Relaxed structures: Ga3AlN4

In Ga3AlN4, one Ga atom in 12 (site 1 of 3) was replaced by Si or Ge. All runs used one cell of 32 atoms, in which the atoms and the lattice relaxed.

Si substituting for Ga (site 1 of 3) in Ga3AlN4 (Pm), 1 in 12, relaxed in PBEsol (VASP):
32
Lattice="0 -5.1526 -5.4697 0 5.1575 -5.4675 6.3224 5.155 0.0011" pbc="T T T"
Ga 3.134 2.587 -10.015
N 6.32 4.555 -9.995
Al 1.581 -0.032 -9.122
N 1.581 1.862 -9.101
Al 4.741 5.156 -9.122
N 1.581 -0.788 -7.339
Ga 1.581 2.571 -7.291
Ga 4.738 2.586 -7.313
N 1.581 4.517 -7.327
N 4.734 4.545 -7.328
N 0.126 -3.147 -6.453
Ga 3.166 -0.023 -6.373
N 3.162 1.929 -6.36
Ga 6.318 5.132 -6.372
Ga 3.145 5.159 -6.388
N 6.322 7.084 -6.359
Ga 0.028 -2.571 -4.547
N 0.013 -0.603 -4.51
N 3.148 -0.603 -4.51
Ga 3.172 2.589 -4.537
N 3.164 4.552 -4.526
Ga 6.312 7.744 -4.536
N 4.758 1.897 -3.67
Al 4.743 5.154 -3.653
N 4.725 7.052 -3.669
Al 1.581 0.001 -3.627
N 1.581 1.944 -3.496
N 4.749 4.543 -1.859
Si 1.581 2.577 -1.832
Ga 4.746 2.584 -1.844
N 3.035 2.006 -0.983
Ga 0.016 0.001 -0.92

Ge substituting for Ga (site 1 of 3) in Ga3AlN4 (Pm), 1 in 12, relaxed in PBEsol (VASP):
32
Lattice="0 -5.1703 -5.4914 0 5.1763 -5.4904 6.3458 5.1733 0.0005" pbc="T T T"
N 0.001 -0.609 -10.028
Ga 3.165 2.595 -10.044
Al 1.586 -0.005 -9.168
Al 4.761 5.172 -9.156
N 1.586 1.893 -9.149
N 1.586 -0.674 -7.361
N 1.586 4.545 -7.361
N 4.759 4.555 -7.36
Ga 1.586 2.584 -7.325
Ga 4.748 2.596 -7.343
N 0.04 -3.199 -6.428
Ga 3.187 0.001 -6.393
N 3.174 1.954 -6.397
Ga 3.169 5.157 -6.407
Ga 6.332 5.175 -6.393
N 6.345 7.127 -6.396
Ga 0.007 -2.581 -4.553
Ga 3.188 2.596 -4.569
Ga 6.331 7.769 -4.568
N 0.002 -0.613 -4.532
N 3.171 -0.613 -4.532
N 3.172 4.562 -4.537
Al 1.586 -0.021 -3.661
N 4.764 1.898 -3.674
Al 4.758 5.169 -3.665
N 4.754 7.071 -3.673
N 1.586 1.912 -3.616
Ga 4.77 2.593 -1.852
N 4.76 4.552 -1.869
Ge 1.586 2.586 -1.839
Ga 0.004 -0.02 -0.917
N 3.133 1.971 -0.936
